Crystal record: Cu2OS (P21/m)

Cu2OS was built from Fe2OS (R-3m; itself made from FeO by substitution) by replacing Fe by Cu.

Structure relaxed by PBEsol in the program VASP.

Computing times, on virtual CPUs of a shared server
Method | k-points | One run
PBEsol (VASP) | 12×7×6 | 2.6 min on 6 CPUs
SCAN (VASP) | 12×7×6 | 4.3 min on 16 CPUs
One run is the wall time to compute the 8-atom cell from scratch, at fixed geometry with those k-points, plus any analysis of its bands, orbitals and charges, which differs between methods.

A machine-learned potential finds that this structure, once disturbed, distorts and gains at least 64 meV per atom. The relaxed crystal lies within 0.1 Å of the higher symmetry R-3m. In a test of crystals so near a higher symmetry, about one in twenty had stopped over 1 meV per atom short of its minimum. The density of states is a broadened average over interpolated bands, and can be 20% or more from the value at the Fermi level itself. The formation energy's elemental references include the S8 molecule. The k-mesh alone can make changes of about 3% in the density of states, so its trend here is hardly resolved.

data_Cu2OS
_symmetry_space_group_name_H-M 'P21/m'
_symmetry_Int_Tables_number 11
_cell_length_a 5.414
_cell_length_b 3.129
_cell_length_c 5.625
_cell_angle_alpha 90
_cell_angle_beta 108.59
_cell_angle_gamma 90
loop_
_atom_site_label
_atom_site_fract_x
_atom_site_fract_y
_atom_site_fract_z
O1 0.2503 0.25 0.9978
S1 0.2499 0.75 0.4976
Cu1 0.9895 0.25 0.2186
Cu2 0.4904 0.75 0.2186

Property | PBEsol
Formation energy (eV/atom) | −0.310
Volume per atom (Å³) | 11.29
Density of states within 0.4 eV of E_F (states/eV per atom) | 0.51

It has no band gap in PBEsol, and the states at the Fermi level are mainly Cu d and S p. Local-orbital PBE in the program CP2K has no result, as it relaxes the crystal to another structure. The machine-learned potential MACE-MPA-0 has no result, as it relaxes the parent to another structure.